Relaxed structures: ScHf2ZrN4

One point defect at a time was put into ScHf2ZrN4: Hf-on-Sc antisite; Zr vacancy. The perfect cell has 32 atoms. Its lattice was held, and the atoms relaxed.

A neutral Hf-on-Sc antisite in ScHf2ZrN4 (P2/m), 32-atom cell, relaxed in r2SCAN:
{"group": "C2/m", "cell": {"a": 11.102, "b": 12.805, "c": 6.422, "beta": 125.28}, "sites": [["Hf", "2a", 0, 0, 0], ["Hf", "2c", 0, 0, 0.5], ["Hf", "2d", 0, 0.5, 0.5], ["Hf", "4h", 0, 0.248, 0.5], ["Hf", "8j", 0.2487, 0.3746, 0.9998], ["N", "4i", 0.2491, 0.5, 0.7561], ["N", "4i", 0.2497, 0, 0.7565], ["N", "8j", 0.003, 0.3747, 0.75], ["N", "8j", 0.0033, 0.1246, 0.7535], ["N", "8j", 0.2498, 0.2503, 0.7564], ["Sc", "2b", 0, 0.5, 0], ["Sc", "4g", 0, 0.2504, 0], ["Zr", "8j", 0.2492, 0.3748, 0.4985]]}

A neutral Hf-on-Sc antisite in ScHf2ZrN4 (P2/m), 32-atom cell, relaxed in PBEsol:
{"group": "C2/m", "cell": {"a": 11.029, "b": 12.727, "c": 6.38, "beta": 125.28}, "sites": [["Hf", "2a", 0, 0, 0], ["Hf", "2c", 0, 0, 0.5], ["Hf", "2d", 0, 0.5, 0.5], ["Hf", "4h", 0, 0.2483, 0.5], ["Hf", "8j", 0.2488, 0.3746, 0.9996], ["N", "4i", 0.2492, 0.5, 0.7546], ["N", "4i", 0.25, 0, 0.7553], ["N", "8j", 0.0024, 0.3747, 0.7504], ["N", "8j", 0.0026, 0.1248, 0.7529], ["N", "8j", 0.2499, 0.2498, 0.2447], ["Sc", "2b", 0, 0.5, 0], ["Sc", "4g", 0, 0.2503, 0], ["Zr", "8j", 0.2491, 0.3748, 0.4985]]}

A neutral Zr vacancy in ScHf2ZrN4 (P2/m), 32-atom cell, relaxed in r2SCAN:
{"group": "C2/m", "cell": {"a": 11.102, "b": 12.805, "c": 6.422, "beta": 125.28}, "sites": [["Hf", "2a", 0, 0, 0], ["Hf", "2b", 0, 0.5, 0], ["Hf", "4g", 0, 0.2451, 0], ["Hf", "8j", 0.2428, 0.3775, 0.4972], ["N", "4i", 0.2396, 0, 0.2468], ["N", "4i", 0.2464, 0.5, 0.249], ["N", "8j", 0.0011, 0.1246, 0.2486], ["N", "8j", 0.0024, 0.3696, 0.2386], ["N", "8j", 0.2483, 0.2497, 0.2517], ["Sc", "8j", 0.2432, 0.3772, 0.9903], ["Zr", "2c", 0, 0, 0.5], ["Zr", "4h", 0, 0.254, 0.5]]}

A neutral Zr vacancy in ScHf2ZrN4 (P2/m), 32-atom cell, relaxed in PBEsol:
{"group": "C2/m", "cell": {"a": 11.029, "b": 12.727, "c": 6.38, "beta": 125.28}, "sites": [["Hf", "2a", 0, 0, 0], ["Hf", "2b", 0, 0.5, 0], ["Hf", "4g", 0, 0.2454, 0], ["Hf", "8j", 0.2433, 0.3774, 0.4975], ["N", "4i", 0.2407, 0, 0.2468], ["N", "4i", 0.2469, 0.5, 0.2487], ["N", "8j", 0.0008, 0.1246, 0.249], ["N", "8j", 0.002, 0.3702, 0.2396], ["N", "8j", 0.2487, 0.2498, 0.2511], ["Sc", "8j", 0.2436, 0.3771, 0.9909], ["Zr", "2c", 0, 0, 0.5], ["Zr", "4h", 0, 0.2539, 0.5]]}
